Tetragonal Au2Bi2O2SSe from first principles

Au2Bi2O2SSe was built from Ag2Bi2O2SSe (P4mm) by replacing Ag by Au.

Structure relaxed by HSE06+D3 in the program VASP. Also run on that structure: G0W0@r2SCAN (VASP). Relaxed separately: r2SCAN+D3(BJ) (VASP).

Computing times, on virtual CPUs of a shared Intel Xeon server
Method | k-points | One run
HSE06+D3 (VASP) | 4×4×2 | not given
r2SCAN+D3(BJ) (VASP) | 6×6×3 | not given
r2SCAN (GPAW) | 6×6×3 | 2.9 min on 4 CPUs
TASK (VASP) | 6×6×3 | not given
revM11 (VASP) | 4×4×2 | not given
G0W0@r2SCAN (VASP) | 4×4×2 | not given
evGW0@r2SCAN (VASP) | 4×4×2 | not given
One run is the wall time to compute the 8-atom cell from scratch, at fixed geometry with those k-points, plus any analysis of its bands, orbitals and charges, which differs between methods. Semilocal runs correct the energies, forces and stresses of HSE06+D3 (VASP) for a coarse k-mesh, and a single run's time leaves them out.

A machine-learned potential finds that this structure, once disturbed, distorts and gains at least 99 meV per atom. The G0W0@r2SCAN k-mesh misses a band edge, which was reached by a step of 0.37 eV along the r2SCAN+D3(BJ) bands. Spin-orbit coupling is left out of the properties listed below, though the crystal holds Bi. The formation energy's elemental references include the S8 molecule. HSE06+D3 (VASP): In tests on layered crystals, this functional mostly had a layer's own lattice within 1%, but put the layers 2 to 3% too far apart. The HSE06+D3 k-mesh is coarse, which can put its gap about 0.05 eV off.

Property | HSE06+D3 | G0W0@r2SCAN | r2SCAN+D3(BJ)
Band gap (eV) | 0.72 | 0.49 | 0.35
Formation energy (eV/atom) | n/a | n/a | −0.608
Volume per atom (Å³) | 17.95 | n/a | 18.13
Harmonic-mean electron mass (m_e) | n/a | n/a | 0.257

In HSE06+D3 the gap is indirect. The self-consistent evGW0@r2SCAN in the program VASP gives a band gap of 0.51 eV. revM11 typically makes a semiconductor's gap 4.3 eV too wide. The hybrid revM11 in the program VASP disagrees on the band gap, giving 4.98 eV. All-electron LDA in the program FLEUR disagrees on the band gap, giving 0.00 eV.

At 0 K, rev-vdW-DF2 in the program VASP finds it unstable, with imaginary vibration at the zone centre (down to 111i cm⁻¹).

The crystal is tetragonal (P4mm). Its primitive cell in fractional coordinates:
a, b, c = 3.918, 3.918, 9.353 Å; α, β, γ = 90°, 90°, 90°
O 0.5 0 0.4862
O 0 0.5 0.4862
S 0.5 0.5 0.1968
Se 0 0 0.7866
Au 0.5 0 0.9999
Au 0 0.5 0.9999
Bi 0 0 0.3539
Bi 0.5 0.5 0.6204